Computed properties of NaAgPbSe2 (P2/c)

This crystal was built from NaAuPbSe2 (P2/c) by replacing Au by Ag.

Structure relaxed by HSE06 in the program VASP. Relaxed separately: r2SCAN (VASP), the machine-learned potential SevenNet-l3i5 and PBEsol (GPAW).

Computing times, on virtual CPUs of a shared Intel Xeon server
Method | k-points | One run
HSE06 (VASP) | 2×3×2 | not given
PBEsol (GPAW) | 4×6×4 | 2.8 min on 4 CPUs
r2SCAN (VASP) | 4×6×4 | not given
SevenNet-l3i5 | n/a | under 1 s on 1 CPU
One run is the wall time to compute the 10-atom cell from scratch, at fixed geometry with those k-points, plus any analysis of its bands, orbitals and charges, which differs between methods. Semilocal runs correct the energies, forces and stresses of HSE06 (VASP) for a coarse k-mesh, and a single run's time leaves them out.

Spin-orbit coupling is left out of the properties listed below, though the crystal holds Pb. The HSE06 k-mesh is coarse, which can put its gap about 0.05 eV off.

Monoclinic, P2/c (No. 13), with a = 7.277 Å, b = 5.001 Å, c = 7.848 Å, β = 100.8°
Na 2e (0, 0.508, 1/4)
Se 4g (0.281, 0.718, 0.047)
Ag 2a (0, 0, 0)
Pb 2f (1/2, 0.142, 1/4)

Pb has 4 Se at 2.93 to 3.14 Å.

Band gap (eV): HSE06 gives 1.53, r2SCAN gives 1.20, PBEsol gives 0.65
Formation energy (eV/atom): HSE06 gives −0.606, r2SCAN gives −0.640, SevenNet-l3i5 gives −0.539, PBEsol gives −0.476
Volume per atom (Å³): HSE06 gives 28.05, r2SCAN gives 27.52, SevenNet-l3i5 gives 28.78, PBEsol gives 26.59
Bulk modulus (GPa): SevenNet-l3i5 gives 19
Harmonic-mean electron mass (m_e): r2SCAN gives 0.312, PBEsol gives 0.267
Harmonic-mean hole mass (m_e): r2SCAN gives 0.58, PBEsol gives 0.53

In HSE06 the gap is indirect; the conduction edge is mainly Pb p. Hartree-Fock in the program VASP has no result, as it failed a test of convergence.

At 0 K, SevenNet-l3i5 finds a vibration that is very soft or unstable.